Computed properties of Cs2NaGaI4 (P2/m)

This crystal was modelled from K2NaGaI4 (P2/m) by replacing K by Cs.

Method
Our DFT code relaxed the cell in r2SCAN, with our DFT code's soft PAW datasets, plane waves to 500 eV, Gaussian smearing of 0.02 eV. A copy was also relaxed with the hybrid HSE06 (VASP), PBEsol (our DFT code) and the machine-learned potential PET-OMat-S.

Computing times, on virtual CPUs of a shared AMD EPYC server
Method | k-points | One run
r2SCAN (our DFT code) | 4×6×4 | 2 min on 1 CPU
PBEsol (our DFT code) | 4×6×4 | 84 s on 1 CPU
r2SCAN+SOC (our DFT code) | 4×6×4 | 70 s on 4 CPUs
HSE03 (VASP) | 2×3×2 | not given
HSE06 (VASP) | 2×3×2 | not given
PET-OMat-S | n/a | under 1 s on 1 CPU
One run is the wall time to compute the 8-atom cell from scratch, at fixed geometry with those k-points, plus any analysis of its bands, orbitals and charges, which differs between methods. Semilocal runs correct the energies, forces and stresses of HSE03 (VASP) and HSE06 (VASP) for a coarse k-mesh, and a single run's time leaves them out.

Spin-orbit coupling is left out of the properties listed below, though the crystal holds I. The formation energy's elemental references include the I2 molecule. The HSE06 k-mesh is coarse, which can put its gap about 0.05 eV off.

Structure
Monoclinic, P2/m (No. 10), with a = 8.663 Å, b = 4.982 Å, c = 8.946 Å, β = 108.6°
Na 1f (0, 1/2, 1/2)
Cs 1a (0, 0, 0), 1e (1/2, 1/2, 0)
Ga 1g (1/2, 0, 1/2)
I 2m (0.231, 0, 0.704), 2n (0.261, 1/2, 0.295)

Cs has 6 I at 3.80 to 3.84 Å; Na has 6 I at 3.34 to 3.35 Å; Ga has 6 I at 3.38 to 3.39 Å.

Properties
Band gap (eV): r2SCAN gives 3.29, HSE06 gives 3.75, PBEsol gives 2.76
Formation energy (eV/atom): r2SCAN gives −1.416, HSE06 gives −1.314, PBEsol gives −1.284, PET-OMat-S gives −1.262
Volume per atom (Å³): r2SCAN gives 45.73, HSE06 gives 46.35, PBEsol gives 43.16, PET-OMat-S gives 47.04
Bulk modulus (GPa): PBEsol gives 14, PET-OMat-S gives 11
Harmonic-mean electron mass (m_e): r2SCAN gives 0.565, HSE06 gives 0.547, PBEsol gives 0.498
Harmonic-mean hole mass (m_e): r2SCAN gives 1.12, HSE06 gives 1.09, PBEsol gives 0.97

In r2SCAN the gap is indirect; the valence edge is mainly I p and Ga s; the conduction edge is mainly Ga p.

Stability
At 0 K, r2SCAN finds a vibration that is very soft or unstable.